Computed properties of Sn4Cd3HgS8 (P-3m1)

Sn4Cd3HgS8 was modelled from SnHgS2 (P-3m1) by replacing 75% of the Hg by Cd in an ordered pattern.

How was it computed?
The geometry is from r2SCAN (VASP, 450 eV cutoff) under symmetry constraints. Values from PBEsol (VASP) and the machine-learned potential PET-OMat-S follow a separate relaxation.

Computing times, on virtual CPUs of a shared Intel Xeon server
Method | k-points | One run
r2SCAN (VASP) | 5×5×3 | 3.2 min on 4 CPUs
PBEsol (VASP) | 5×5×3 | 4.5 min on 1 CPU
HSE06 (VASP) | 3×3×2 | 11 min on 16 CPUs
PET-OMat-S | n/a | under 1 s on 1 CPU
One run is the wall time to compute the 16-atom cell from scratch, at fixed geometry with those k-points, plus any analysis of its bands, orbitals and charges, which differs between methods.

A machine-learned potential finds that this structure, once disturbed, distorts and gains at least 43 meV per atom. The formation energy's elemental references include the S8 molecule. The density of states is a broadened average over interpolated bands, and can be 20% or more from the value at the Fermi level itself.

Where are the atoms?
The crystal is trigonal, P-3m1 (No. 164), with a = 7.291 Å, c = 8.967 Å. Its sites are S 6i (0.1666, 0.3332, 0.334), 2d (2/3, 1/3, 0.333); Sn 3f (0, 1/2, 1/2), 1b (0, 0, 1/2); Cd 3e (0, 1/2, 0); Hg 1a (0, 0, 0).

What is known of its stability?
At 0 K, PET-OMat-S finds a vibration that is very soft or unstable.

What does the calculation predict?
Method | Formation energy (eV/atom) | Volume per atom (Å³) | Bulk modulus (GPa) | Density of states within 0.4 eV of E_F (states/eV per atom)
r2SCAN | −0.266 | 25.80 | n/a | 0.21
PBEsol | −0.209 | 23.76 | n/a | 0.27
PET-OMat-S | −0.217 | 27.93 | 18 | n/a

It has no band gap in r2SCAN, and the states at the Fermi level are mainly Cd s, S p and Sn s.